Relaxed structures: TaWMo

In TaWMo, every Mo atom was replaced by Ti, Nb or Ru. Each began in the structure of TaWMo, and the atoms and the lattice relaxed within its symmetry.

TaWMo (Amm2), relaxed in r2SCAN+SOC:
{"group": "Amm2", "cell": {"a": 3.2, "b": 4.525, "c": 13.591}, "sites": [["Mo", "2a", 0, 0, 0.6694], ["Mo", "2b", 0.5, 0, 0.833], ["Ta", "2b", 0.5, 0, 0.1664], ["Ta", "2b", 0.5, 0, 0.5009], ["W", "2a", 0, 0, 0.3339], ["W", "2a", 0, 0, 0.9965]]}

TaWMo (Amm2), relaxed in HSE12:
{"group": "Amm2", "cell": {"a": 3.193, "b": 4.503, "c": 13.561}, "sites": [["Mo", "2a", 0, 0, 0.67], ["Mo", "2b", 0.5, 0, 0.8327], ["Ta", "2b", 0.5, 0, 0.1664], ["Ta", "2b", 0.5, 0, 0.5011], ["W", "2a", 0, 0, 0.3339], ["W", "2a", 0, 0, 0.9959]]}

TaWMo (Amm2), relaxed in HSE06:
{"group": "Amm2", "cell": {"a": 3.196, "b": 4.51, "c": 13.551}, "sites": [["Mo", "2a", 0, 0, 0.6699], ["Mo", "2b", 0.5, 0, 0.8328], ["Ta", "2b", 0.5, 0, 0.1664], ["Ta", "2b", 0.5, 0, 0.501], ["W", "2a", 0, 0, 0.3339], ["W", "2a", 0, 0, 0.9961]]}

TaWTi (Amm2), relaxed in PBEsol:
{"group": "Amm2", "cell": {"a": 3.203, "b": 4.519, "c": 13.6}, "sites": [["Ta", "2b", 0.5, 0, 0.1679], ["Ta", "2b", 0.5, 0, 0.4945], ["Ti", "2a", 0, 0, 0.6666], ["Ti", "2b", 0.5, 0, 0.8386], ["W", "2a", 0, 0, 0.0027], ["W", "2a", 0, 0, 0.3297]]}

TaWTi (Amm2), relaxed in r2SCAN+SOC:
{"group": "Amm2", "cell": {"a": 3.227, "b": 4.554, "c": 13.699}, "sites": [["Ta", "2b", 0.5, 0, 0.1678], ["Ta", "2b", 0.5, 0, 0.4941], ["Ti", "2a", 0, 0, 0.6664], ["Ti", "2b", 0.5, 0, 0.8391], ["W", "2a", 0, 0, 0.0033], ["W", "2a", 0, 0, 0.3294]]}

TaWTi (Amm2), relaxed in HSE06:
{"group": "Amm2", "cell": {"a": 3.235, "b": 4.546, "c": 13.682}, "sites": [["Ta", "2b", 0.5, 0, 0.1683], ["Ta", "2b", 0.5, 0, 0.4931], ["Ti", "2a", 0, 0, 0.6664], ["Ti", "2b", 0.5, 0, 0.84], ["W", "2a", 0, 0, 0.0042], ["W", "2a", 0, 0, 0.328]]}

TaWNb (Amm2), relaxed in r2SCAN+SOC:
{"group": "Amm2", "cell": {"a": 3.236, "b": 4.617, "c": 13.792}, "sites": [["Nb", "2a", 0, 0, 0.6676], ["Nb", "2b", 0.5, 0, 0.8362], ["Ta", "2b", 0.5, 0, 0.1658], ["Ta", "2b", 0.5, 0, 0.4979], ["W", "2a", 0, 0, 0.3333], ["W", "2a", 0, 0, 0.9992]]}

TaWNb (Amm2), relaxed in HSE06:
{"group": "Amm2", "cell": {"a": 3.226, "b": 4.628, "c": 13.742}, "sites": [["Nb", "2a", 0, 0, 0.6679], ["Nb", "2b", 0.5, 0, 0.8363], ["Ta", "2b", 0.5, 0, 0.1659], ["Ta", "2b", 0.5, 0, 0.4977], ["W", "2a", 0, 0, 0.3327], ["W", "2a", 0, 0, 0.9995]]}

TaWRu (Amm2), relaxed in r2SCAN+SOC:
{"group": "Amm2", "cell": {"a": 3.151, "b": 4.425, "c": 13.63}, "sites": [["Ru", "2a", 0, 0, 0.6606], ["Ru", "2b", 0.5, 0, 0.8418], ["Ta", "2b", 0.5, 0, 0.1704], ["Ta", "2b", 0.5, 0, 0.4997], ["W", "2a", 0, 0, 0.3298], ["W", "2a", 0, 0, 0.9977]]}

TaWRu (Amm2), relaxed in HSE12:
{"group": "Amm2", "cell": {"a": 3.134, "b": 4.408, "c": 13.651}, "sites": [["Ru", "2a", 0, 0, 0.6597], ["Ru", "2b", 0.5, 0, 0.8436], ["Ta", "2b", 0.5, 0, 0.1708], ["Ta", "2b", 0.5, 0, 0.5004], ["W", "2a", 0, 0, 0.3289], ["W", "2a", 0, 0, 0.9967]]}

TaWRu (Amm2), relaxed in HSE06:
{"group": "Amm2", "cell": {"a": 3.136, "b": 4.417, "c": 13.641}, "sites": [["Ru", "2a", 0, 0, 0.6598], ["Ru", "2b", 0.5, 0, 0.8432], ["Ta", "2b", 0.5, 0, 0.1707], ["Ta", "2b", 0.5, 0, 0.5002], ["W", "2a", 0, 0, 0.3292], ["W", "2a", 0, 0, 0.997]]}

TaWTi (Amm2), held on the lattice of TaWMo, relaxed in r2SCAN:
{"group": "Amm2", "cell": {"a": 3.201, "b": 4.524, "c": 13.586}, "sites": [["Ta", "2b", 0.5, 0, 0.1678], ["Ta", "2b", 0.5, 0, 0.4943], ["Ti", "2a", 0, 0, 0.6668], ["Ti", "2b", 0.5, 0, 0.8388], ["W", "2a", 0, 0, 0.0031], ["W", "2a", 0, 0, 0.3292]]}

TaWTi (Amm2), held on the lattice of TaWMo, relaxed in PBEsol:
{"group": "Amm2", "cell": {"a": 3.182, "b": 4.499, "c": 13.505}, "sites": [["Ta", "2b", 0.5, 0, 0.1678], ["Ta", "2b", 0.5, 0, 0.4949], ["Ti", "2a", 0, 0, 0.6669], ["Ti", "2b", 0.5, 0, 0.8383], ["W", "2a", 0, 0, 0.0024], ["W", "2a", 0, 0, 0.3298]]}

TaWTi (Amm2), held on the lattice of TaWMo, relaxed in r2SCAN+SOC:
{"group": "Amm2", "cell": {"a": 3.2, "b": 4.525, "c": 13.591}, "sites": [["Ta", "2b", 0.5, 0, 0.1677], ["Ta", "2b", 0.5, 0, 0.4945], ["Ti", "2a", 0, 0, 0.6668], ["Ti", "2b", 0.5, 0, 0.8387], ["W", "2a", 0, 0, 0.0029], ["W", "2a", 0, 0, 0.3295]]}

TaWTi (Amm2), held on the lattice of TaWMo, relaxed in HSE06:
{"group": "Amm2", "cell": {"a": 3.196, "b": 4.51, "c": 13.551}, "sites": [["Ta", "2b", 0.5, 0, 0.1681], ["Ta", "2b", 0.5, 0, 0.4936], ["Ti", "2a", 0, 0, 0.6669], ["Ti", "2b", 0.5, 0, 0.8395], ["W", "2a", 0, 0, 0.0038], ["W", "2a", 0, 0, 0.3281]]}
